Computed properties of TiCrSe2 (P-3m1)

The starting structure is that of VSe (P6_3/mmc), with V replaced by equal parts of Ti and Cr in one ordered arrangement.

Method
Structure relaxed by PBEsol in the program GPAW. Also run on that structure: the hybrid HSE06 (VASP) and LDA (VASP). Relaxed separately: the machine-learned potential PET-OMat-S.

Computing times, on virtual CPUs of a shared server
Method | k-points | One run
PBEsol (GPAW) | 11×11×6 | 2.4 min on 2 CPUs
LDA (VASP) | 11×11×6 | not given
HSE06 (VASP) | 6×6×3 | not given
PET-OMat-S | n/a | under 1 s on 1 CPU
One run is the wall time to compute the 4-atom cell from scratch, at fixed geometry with those k-points, plus any analysis of its bands, orbitals and charges, which differs between methods.

The density of states is a broadened average over interpolated bands, and can be 20% or more from the value at the Fermi level itself. The Fermi velocity is from interpolated bands, which at times puts it 10 to 20% too low. Bulk TiCrSe2 was computed with parallel spins. At its relaxed geometry under PBEsol, the lower of two antiparallel starts ends about 30 meV per magnetic atom higher, and no other order was tried.

Structure
The crystal is trigonal (P-3m1). Its primitive cell in POSCAR format:
TiCrSe2
1.0
3.5651 0 0
-1.7826 3.0875 0
0 0 6.1061
Ti Cr Se
1 1 2
Direct
0 0 0.5
0 0 0
0.6667 0.3333 0.7571
0.3333 0.6667 0.2429

Stability
At 0 K, PET-OMat-S finds it unstable, with imaginary vibration in a supercell of 32 atoms (down to 63i cm⁻¹).

Properties
Formation energy (eV/atom): PBEsol gives −0.714, PET-OMat-S gives −0.683
Spin moment per atom (μB): PBEsol gives 0.86, HSE06 gives 1.00, LDA gives 0.77
Volume per atom (Å³): PBEsol gives 16.80, PET-OMat-S gives 17.94
Bulk modulus (GPa): PET-OMat-S gives 72
Density of states at E_F (states/eV per atom): PBEsol gives 0.85, LDA gives 0.91
Mean Fermi velocity (10⁵ m/s): PBEsol gives 2.8, LDA gives 2.8

It has no band gap in PBEsol, and the states at the Fermi level are mainly Ti d and Cr d.